Relaxed structures: GaAl2As3

One point defect at a time was put into GaAl2As3: Al vacancy (site 1 of 2); As vacancy (next to 3 Al and 1 Ga); H interstitial. The perfect cell has 24 atoms. Its lattice was held, and the atoms relaxed.

A neutral Al vacancy (site 1 of 2) in GaAl2As3 (P3m1), 24-atom cell, relaxed in r2SCAN (VASP):
{"group": "P3m1", "cell": {"a": 8.027, "c": 9.825}, "sites": [["Al", "1a", 0, 0, 0.6677], ["Al", "3d", 0.0071, 0.5035, 0.6713], ["Al", "3d", 0.3332, 0.1666, 0.0002], ["As", "1a", 0, 0, 0.4154], ["As", "1b", "1/3", "2/3", 0.7626], ["As", "1c", "2/3", "1/3", 0.0834], ["As", "3d", 0.0025, 0.5012, 0.4175], ["As", "3d", 0.1712, 0.3424, 0.0791], ["As", "3d", 0.3345, 0.1673, 0.7488], ["Ga", "1c", "2/3", "1/3", 0.3356], ["Ga", "3d", 0.1673, 0.3346, 0.3281]]}

A neutral Al vacancy (site 1 of 2) in GaAl2As3 (P3m1), 24-atom cell, relaxed in PBEsol (VASP):
{"group": "P3m1", "cell": {"a": 8.029, "c": 9.827}, "sites": [["Al", "1c", "2/3", "1/3", 0.6658], ["Al", "3d", 0.1614, 0.3229, 0.6728], ["Al", "3d", 0.5015, 0.0029, 0.0021], ["As", "1a", 0, 0, 0.7755], ["As", "1b", "1/3", "2/3", 0.084], ["As", "1c", "2/3", "1/3", 0.4115], ["As", "3d", 0.0012, 0.5006, 0.749], ["As", "3d", 0.1648, 0.3295, 0.4178], ["As", "3d", 0.3106, 0.1553, 0.0753], ["Ga", "1b", "1/3", "2/3", 0.3371], ["Ga", "3d", 0.3311, 0.1655, 0.3249]]}

A neutral As vacancy (next to 3 Al and 1 Ga) in GaAl2As3 (P3m1), 24-atom cell, spin-polarized, relaxed in r2SCAN (VASP):
{"group": "P3m1", "cell": {"a": 8.027, "c": 9.825}, "sites": [["Al", "1b", "1/3", "2/3", 0.6748], ["Al", "1c", "2/3", "1/3", 0.9956], ["Al", "3d", 0.1674, 0.3348, 0.0097], ["Al", "3d", 0.3285, 0.1643, 0.6627], ["As", "1b", "1/3", "2/3", 0.4217], ["As", "1c", "2/3", "1/3", 0.742], ["As", "3d", 0.1645, 0.329, 0.7574], ["As", "3d", 0.3187, 0.1593, 0.4102], ["As", "3d", 0.502, 0.004, 0.0886], ["Ga", "1a", 0, 0, 0.2744], ["Ga", "3d", 0.5025, 0.0051, 0.341]]}

A neutral As vacancy (next to 3 Al and 1 Ga) in GaAl2As3 (P3m1), 24-atom cell, spin-polarized, relaxed in PBEsol (VASP):
{"group": "P3m1", "cell": {"a": 8.029, "c": 9.827}, "sites": [["Al", "1b", "1/3", "2/3", 0.6769], ["Al", "1c", "2/3", "1/3", 0.9948], ["Al", "3d", 0.1642, 0.3284, 0.0129], ["Al", "3d", 0.3269, 0.1634, 0.6616], ["As", "1b", "1/3", "2/3", 0.4221], ["As", "1c", "2/3", "1/3", 0.7392], ["As", "3d", 0.1641, 0.3282, 0.7591], ["As", "3d", 0.3159, 0.1579, 0.408], ["As", "3d", 0.5019, 0.0038, 0.0891], ["Ga", "1a", 0, 0, 0.2685], ["Ga", "3d", 0.5027, 0.0054, 0.3412]]}

A neutral H interstitial in GaAl2As3 (P3m1), 24-atom cell, relaxed in r2SCAN (VASP):
{"group": "P3m1", "cell": {"a": 8.027, "c": 9.825}, "sites": [["Al", "1a", 0, 0, 0.7204], ["Al", "1b", "1/3", "2/3", 0.0141], ["Al", "3d", 0.0021, 0.5011, 0.6728], ["Al", "3d", 0.3299, 0.1649, 0.0066], ["As", "1a", 0, 0, 0.4445], ["As", "1b", "1/3", "2/3", 0.7613], ["As", "1c", "2/3", "1/3", 0.0913], ["As", "3d", 0.0011, 0.5005, 0.4239], ["As", "3d", 0.1663, 0.3326, 0.0938], ["As", "3d", 0.347, 0.1735, 0.757], ["Ga", "1c", "2/3", "1/3", 0.3394], ["Ga", "3d", 0.1633, 0.3266, 0.3442], ["H", "1a", 0, 0, 0.9009]]}

A neutral H interstitial in GaAl2As3 (P3m1), 24-atom cell, relaxed in PBEsol (VASP):
{"group": "P3m1", "cell": {"a": 8.029, "c": 9.827}, "sites": [["Al", "1a", 0, 0, 0.7202], ["Al", "1b", "1/3", "2/3", 0.0148], ["Al", "3d", 0.0028, 0.5014, 0.6719], ["Al", "3d", 0.3283, 0.1641, 0.0057], ["As", "1a", 0, 0, 0.4468], ["As", "1b", "1/3", "2/3", 0.7619], ["As", "1c", "2/3", "1/3", 0.0901], ["As", "3d", 0.001, 0.5005, 0.4227], ["As", "3d", 0.1663, 0.3325, 0.0947], ["As", "3d", 0.3468, 0.1734, 0.7563], ["Ga", "1c", "2/3", "1/3", 0.3381], ["Ga", "3d", 0.1626, 0.3253, 0.3445], ["H", "1a", 0, 0, 0.9074]]}
